Relaxed structures: Hf3Zr2Se7Te3

In Hf3Zr2Se7Te3, one Se atom in 21 (site 6 of 7) was replaced by P, S or I. All runs used one cell of 45 atoms, in which the atoms and the lattice relaxed.

Hf3Zr2Se7Te3 (P3m1), relaxed in rVV10:
{"group": "P3m1", "cell": {"a": 3.861, "c": 31.975}, "sites": [["Hf", "1a", 0, 0, 0.0099], ["Hf", "1a", 0, 0, 0.5981], ["Hf", "1a", 0, 0, 0.8048], ["Se", "1b", "1/3", "2/3", 0.057], ["Se", "1b", "1/3", "2/3", 0.2497], ["Se", "1b", "1/3", "2/3", 0.647], ["Se", "1b", "1/3", "2/3", 0.8521], ["Se", "1c", "2/3", "1/3", 0.1508], ["Se", "1c", "2/3", "1/3", 0.343], ["Se", "1c", "2/3", "1/3", 0.5493], ["Te", "1b", "1/3", "2/3", 0.4507], ["Te", "1c", "2/3", "1/3", 0.7459], ["Te", "1c", "2/3", "1/3", 0.9509], ["Zr", "1a", 0, 0, 0.2003], ["Zr", "1a", 0, 0, 0.3907]]}

Hf3Zr2Se7Te3 (P3m1), relaxed in HSE06+D3(BJ):
{"group": "P3m1", "cell": {"a": 3.76, "c": 30.69}, "sites": [["Hf", "1a", 0, 0, 0.009], ["Hf", "1a", 0, 0, 0.5982], ["Hf", "1a", 0, 0, 0.8045], ["Se", "1b", "1/3", "2/3", 0.0579], ["Se", "1b", "1/3", "2/3", 0.2513], ["Se", "1b", "1/3", "2/3", 0.6487], ["Se", "1b", "1/3", "2/3", 0.8536], ["Se", "1c", "2/3", "1/3", 0.1496], ["Se", "1c", "2/3", "1/3", 0.3421], ["Se", "1c", "2/3", "1/3", 0.5478], ["Te", "1b", "1/3", "2/3", 0.4526], ["Te", "1c", "2/3", "1/3", 0.7442], ["Te", "1c", "2/3", "1/3", 0.9486], ["Zr", "1a", 0, 0, 0.2005], ["Zr", "1a", 0, 0, 0.3915]]}

P substituting for Se (site 6 of 7) in Hf3Zr2Se7Te3 (P3m1), 1 in 21, relaxed in r2SCAN+D3(BJ):
{"group": "P31m", "cell": {"a": 6.603, "c": 31.996}, "sites": [["Hf", "3c", 0, 0.3218, 0.0128], ["Hf", "3c", 0, 0.3333, 0.8049], ["Hf", "3c", 0, 0.3333, 0.5978], ["P", "1a", 0, 0, 0.0542], ["Se", "1a", 0, 0, 0.2485], ["Se", "1a", 0, 0, 0.6456], ["Se", "1a", 0, 0, 0.8512], ["Se", "2b", "1/3", "2/3", 0.0572], ["Se", "2b", "1/3", "2/3", 0.2485], ["Se", "2b", "1/3", "2/3", 0.6456], ["Se", "2b", "1/3", "2/3", 0.8511], ["Se", "3c", 0, 0.6667, 0.5499], ["Se", "3c", 0, 0.6667, 0.3432], ["Se", "3c", 0, 0.6673, 0.1514], ["Te", "1a", 0, 0, 0.4492], ["Te", "2b", "1/3", "2/3", 0.4492], ["Te", "3c", 0, 0.6619, 0.9526], ["Te", "3c", 0, 0.6667, 0.7469], ["Zr", "3c", 0, "1/3", 0.3901], ["Zr", "3c", 0, 0.3334, 0.1997]]}

P substituting for Se (site 6 of 7) in Hf3Zr2Se7Te3 (P3m1), 1 in 21, relaxed in rVV10:
{"group": "P31m", "cell": {"a": 6.671, "c": 32.013}, "sites": [["Hf", "3c", 0, 0.321, 0.0128], ["Hf", "3c", 0, 0.3333, 0.8049], ["Hf", "3c", 0, 0.3333, 0.5978], ["P", "1a", 0, 0, 0.0549], ["Se", "1a", 0, 0, 0.2494], ["Se", "1a", 0, 0, 0.6467], ["Se", "1a", 0, 0, 0.8521], ["Se", "2b", "1/3", "2/3", 0.058], ["Se", "2b", "1/3", "2/3", 0.2494], ["Se", "2b", "1/3", "2/3", 0.6467], ["Se", "2b", "1/3", "2/3", 0.852], ["Se", "3c", 0, 0.6667, 0.5489], ["Se", "3c", 0, 0.6667, 0.3425], ["Se", "3c", 0, 0.6674, 0.1504], ["Te", "1a", 0, 0, 0.4503], ["Te", "2b", "1/3", "2/3", 0.4503], ["Te", "3c", 0, 0.6618, 0.9515], ["Te", "3c", 0, 0.6667, 0.7457], ["Zr", "3c", 0, 0.3333, 0.3902], ["Zr", "3c", 0, 0.3335, 0.1998]]}

P substituting for Se (site 6 of 7) in Hf3Zr2Se7Te3 (P3m1), 1 in 21, relaxed in HSE06+D3(BJ):
{"group": "P31m", "cell": {"a": 6.491, "c": 30.715}, "sites": [["Hf", "3c", 0, 0.3221, 0.0123], ["Hf", "3c", 0, 0.3333, 0.8046], ["Hf", "3c", 0, 0.3333, 0.5977], ["P", "1a", 0, 0, 0.0567], ["Se", "1a", 0, 0, 0.251], ["Se", "1a", 0, 0, 0.6483], ["Se", "1a", 0, 0, 0.8538], ["Se", "2b", "1/3", "2/3", 0.0594], ["Se", "2b", "1/3", "2/3", 0.251], ["Se", "2b", "1/3", "2/3", 0.6483], ["Se", "2b", "1/3", "2/3", 0.8535], ["Se", "3c", 0, 0.6667, 0.5472], ["Se", "3c", 0, 0.6667, 0.3415], ["Se", "3c", 0, 0.6679, 0.1491], ["Te", "1a", 0, 0, 0.4522], ["Te", "2b", "1/3", "2/3", 0.4522], ["Te", "3c", 0, 0.6616, 0.9495], ["Te", "3c", 0, "2/3", 0.7439], ["Zr", "3c", 0, 0.3333, 0.3908], ["Zr", "3c", 0, 0.3335, 0.1998]]}

S substituting for Se (site 6 of 7) in Hf3Zr2Se7Te3 (P3m1), 1 in 21, relaxed in r2SCAN+D3(BJ):
{"group": "P31m", "cell": {"a": 6.615, "c": 31.929}, "sites": [["Hf", "3c", 0, 0.3289, 0.0108], ["Hf", "3c", 0, 0.3333, 0.8052], ["Hf", "3c", 0, 0.3333, 0.5982], ["S", "1a", 0, 0, 0.0513], ["Se", "1a", 0, 0, 0.2484], ["Se", "1a", 0, 0, 0.6461], ["Se", "1a", 0, 0, 0.8517], ["Se", "2b", "1/3", "2/3", 0.0566], ["Se", "2b", "1/3", "2/3", 0.2484], ["Se", "2b", "1/3", "2/3", 0.6461], ["Se", "2b", "1/3", "2/3", 0.8517], ["Se", "3c", 0, "2/3", 0.5503], ["Se", "3c", 0, 0.6667, 0.3435], ["Se", "3c", 0, 0.6671, 0.1511], ["Te", "1a", 0, 0, 0.4495], ["Te", "2b", "1/3", "2/3", 0.4495], ["Te", "3c", 0, 0.6644, 0.9527], ["Te", "3c", 0, 0.6667, 0.7474], ["Zr", "3c", 0, "1/3", 0.3904], ["Zr", "3c", 0, 0.3334, 0.1998]]}

S substituting for Se (site 6 of 7) in Hf3Zr2Se7Te3 (P3m1), 1 in 21, relaxed in rVV10:
{"group": "P31m", "cell": {"a": 6.681, "c": 31.942}, "sites": [["Hf", "3c", 0, 0.3285, 0.0111], ["Hf", "3c", 0, 0.3333, 0.8052], ["Hf", "3c", 0, 0.3333, 0.5982], ["S", "1a", 0, 0, 0.0521], ["Se", "1a", 0, 0, 0.2493], ["Se", "1a", 0, 0, 0.6472], ["Se", "1a", 0, 0, 0.8527], ["Se", "2b", "1/3", "2/3", 0.0577], ["Se", "2b", "1/3", "2/3", 0.2492], ["Se", "2b", "1/3", "2/3", 0.6472], ["Se", "2b", "1/3", "2/3", 0.8526], ["Se", "3c", 0, "2/3", 0.5493], ["Se", "3c", 0, 0.6667, 0.3426], ["Se", "3c", 0, 0.6672, 0.1501], ["Te", "1a", 0, 0, 0.4505], ["Te", "2b", "1/3", "2/3", 0.4505], ["Te", "3c", 0, 0.6642, 0.9517], ["Te", "3c", 0, 0.6667, 0.7462], ["Zr", "3c", 0, "1/3", 0.3904], ["Zr", "3c", 0, 0.3334, 0.1997]]}

S substituting for Se (site 6 of 7) in Hf3Zr2Se7Te3 (P3m1), 1 in 21, relaxed in HSE06+D3(BJ):
{"group": "P31m", "cell": {"a": 6.507, "c": 30.648}, "sites": [["Hf", "3c", 0, 0.3291, 0.99], ["Hf", "3c", 0, 0.3333, 0.1951], ["Hf", "3c", 0, 0.3333, 0.4017], ["S", "1a", 0, 0, 0.9467], ["Se", "1a", 0, 0, 0.1458], ["Se", "1a", 0, 0, 0.3511], ["Se", "1a", 0, 0, 0.7491], ["Se", "2b", "1/3", "2/3", 0.1459], ["Se", "2b", "1/3", "2/3", 0.3511], ["Se", "2b", "1/3", "2/3", 0.7491], ["Se", "2b", "1/3", "2/3", 0.9414], ["Se", "3c", 0, "2/3", 0.4523], ["Se", "3c", 0, 0.6667, 0.6582], ["Se", "3c", 0, 0.6673, 0.851], ["Te", "1a", 0, 0, 0.5474], ["Te", "2b", "1/3", "2/3", 0.5474], ["Te", "3c", 0, 0.6645, 0.0507], ["Te", "3c", 0, 0.6667, 0.2555], ["Zr", "3c", 0, 0.3333, 0.6087], ["Zr", "3c", 0, 0.3335, 0.8]]}

I substituting for Se (site 6 of 7) in Hf3Zr2Se7Te3 (P3m1), 1 in 21, relaxed in r2SCAN+D3(BJ):
{"group": "P31m", "cell": {"a": 6.63, "c": 32.146}, "sites": [["Hf", "3c", 0, 0.3333, 0.4018], ["Hf", "3c", 0, 0.3335, 0.1967], ["Hf", "3c", 0, 0.3543, 0.9953], ["I", "1a", 0, 0, 0.9384], ["Se", "1a", 0, 0, 0.1506], ["Se", "1a", 0, 0, 0.3543], ["Se", "1a", 0, 0, 0.7489], ["Se", "2b", "1/3", "2/3", 0.1504], ["Se", "2b", "1/3", "2/3", 0.3543], ["Se", "2b", "1/3", "2/3", 0.7489], ["Se", "2b", "1/3", "2/3", 0.9468], ["Se", "3c", 0, 0.6654, 0.8455], ["Se", "3c", 0, 0.6667, 0.6545], ["Se", "3c", 0, 0.6667, 0.4492], ["Te", "1a", 0, 0, 0.5494], ["Te", "2b", "1/3", "2/3", 0.5494], ["Te", "3c", 0, 0.6667, 0.2538], ["Te", "3c", 0, 0.6759, 0.0512], ["Zr", "3c", 0, 0.3331, 0.797], ["Zr", "3c", 0, 0.3333, 0.6079]]}

I substituting for Se (site 6 of 7) in Hf3Zr2Se7Te3 (P3m1), 1 in 21, relaxed in rVV10:
{"group": "P31m", "cell": {"a": 6.698, "c": 32.142}, "sites": [["Hf", "3c", 0, 0.3333, 0.4018], ["Hf", "3c", 0, 0.3335, 0.1966], ["Hf", "3c", 0, 0.3556, 0.9951], ["I", "1a", 0, 0, 0.9375], ["Se", "1a", 0, 0, 0.1497], ["Se", "1a", 0, 0, 0.3533], ["Se", "1a", 0, 0, 0.7482], ["Se", "2b", "1/3", "2/3", 0.1494], ["Se", "2b", "1/3", "2/3", 0.3533], ["Se", "2b", "1/3", "2/3", 0.7481], ["Se", "2b", "1/3", "2/3", 0.9454], ["Se", "3c", 0, 0.665, 0.8465], ["Se", "3c", 0, 0.6667, 0.6554], ["Se", "3c", 0, 0.6667, 0.4503], ["Te", "1a", 0, 0, 0.5484], ["Te", "2b", "1/3", "2/3", 0.5484], ["Te", "3c", 0, 0.6667, 0.255], ["Te", "3c", 0, 0.6762, 0.052], ["Zr", "3c", 0, 0.3331, 0.7972], ["Zr", "3c", 0, 0.3333, 0.608]]}

I substituting for Se (site 6 of 7) in Hf3Zr2Se7Te3 (P3m1), 1 in 21, relaxed in HSE06+D3(BJ):
{"group": "P31m", "cell": {"a": 6.515, "c": 30.863}, "sites": [["Hf", "3c", 0, 0.3333, 0.5982], ["Hf", "3c", 0, 0.3336, 0.8029], ["Hf", "3c", 0, 0.3526, 0.0043], ["I", "1a", 0, 0, 0.0632], ["Se", "1a", 0, 0, 0.2535], ["Se", "1a", 0, 0, 0.6484], ["Se", "1a", 0, 0, 0.8517], ["Se", "2b", "1/3", "2/3", 0.0557], ["Se", "2b", "1/3", "2/3", 0.2535], ["Se", "2b", "1/3", "2/3", 0.6484], ["Se", "2b", "1/3", "2/3", 0.8521], ["Se", "3c", 0, 0.6646, 0.1522], ["Se", "3c", 0, 0.6667, 0.3438], ["Se", "3c", 0, 0.6667, 0.5481], ["Te", "1a", 0, 0, 0.4536], ["Te", "2b", "1/3", "2/3", 0.4536], ["Te", "3c", 0, 0.6667, 0.7432], ["Te", "3c", 0, 0.6752, 0.9457], ["Zr", "3c", 0, 0.3329, 0.203], ["Zr", "3c", 0, 0.3333, 0.3928]]}
